Magnetic moments of Ba2FeGe2O7 (P-421m)

The starting structure is that of Ba2CuSi2O7 (P-421m), with Cu replaced by Fe, and Si replaced by Ge.

Method
VASP relaxed the atoms and the lattice in PBE+U, with PBE PAW potentials (O, Fe_pv, Ge_d, Ba_sv_GW), a 520 eV cutoff, Gaussian smearing of 0.05 eV, U = 5.3 eV on Fe d and 3×3×4 k-points along the computed cell's own vectors. r2SCAN was run once at that geometry, with no U, from the same starting spins. The spins are collinear and spin–orbit coupling is left out, so no moment has an orbital part. An atom's moment is the part within a sphere round it, so the atoms' moments needn't add up to the cell's. In a test, such moments on V to Ni lay typically 0.2 to 0.4 μB from measured ordered moments. In a test, a search of spin orders like the one below ended with antiparallel spins for three in four known antiferromagnets, and with parallel ones for seven in eight ferromagnets.

Computing times, on virtual CPUs of a shared server
Method | k-points | Work | Runs | Total CPU time
PBE+U (VASP) | 3×3×4 | 1 cell of 24 atoms, relaxed | 4 | 1.9 h
r2SCAN (VASP) | 3×3×4 | 1 cell of 24 atoms, fixed geometry | 1 | 54 min
A total includes any relaxation, mostly from another method's geometry, and further runs for band edges, spin states, other properties or references, whose cells and meshes can differ.

The PBE+U formation energy is against the pure elements, each relaxed by the same method but with no U on Fe. It includes the fitted corrections of Wang et al. (2021) that the Materials Project uses: −0.687 eV for each O and −2.256 eV for each Fe. In a test on known compounds, such values lay typically 0.05 eV per atom from measured enthalpies, and over 0.18 in one case of ten. It doesn't show whether the crystal is stable against other compounds.

Results
Net spin moment of the 24-atom cell: PBE+U gives 0.00 μB, r2SCAN gives 0.00 μB
Formation energy: PBE+U gives −2.552 eV/atom
Volume: PBE+U gives 17.10 Å³ per atom

In PBE+U the state given has antiparallel spins that cancel, and a gap at the computed k-points. Its spins started with sizes of 5 μB on Fe. The crystal was first relaxed from a start with parallel spins, and one other pattern of signs was then tried at that geometry. That lay 1 meV per atom of Fe below the first state, so it was relaxed in its turn and is the one given. The first had parallel spins, with a net moment of 8.00 μB for this cell. So small a difference leaves the true order open. The relaxation kept the symmetry of the atoms and their starting spins. Any distortions of under 0.02 Å were then averaged out.

Structure
The crystal is tetragonal (P-421m). Its 24-atom cell in extended XYZ format, in Å:
24
Lattice="8.586 0 0 0 8.586 0 0 0 5.5655" pbc="T T T"
O 5.898 3.608 4.527
O 2.688 4.978 4.527
O 3.608 2.688 1.039
O 4.978 5.898 1.039
O 7.901 1.605 4.527
O 6.981 7.901 1.039
O 1.605 0.685 1.039
O 0.685 6.981 4.527
O 7.414 3.121 1.53
O 5.465 7.414 4.035
O 0 4.293 4.647
O 4.293 0 0.918
O 1.172 5.465 1.53
O 3.121 1.172 4.035
Fe 4.293 4.293 0
Fe 0 0 0
Ge 7.393 3.1 5.349
Ge 5.486 7.393 0.216
Ge 3.1 1.193 0.216
Ge 1.193 5.486 5.349
Ba 5.722 1.429 2.832
Ba 7.157 5.722 2.734
Ba 1.429 2.864 2.734
Ba 2.864 7.157 2.832

Spin moments in μB, in the same order of atoms:
PBE+U: 0.02 0.02 0.02 0.02 −0.02 −0.02 −0.02 −0.02 0.00 0.00 0.00 0.00 0.00 0.00 3.72 −3.72 0.00 0.00 0.00 0.00 0.00 0.00 0.00 0.00
r2SCAN: 0.05 0.05 0.05 0.05 −0.05 −0.05 −0.05 −0.05 0.00 0.00 0.00 0.00 0.00 0.00 3.61 −3.61 0.00 0.00 0.00 0.00 0.00 0.00 0.00 0.00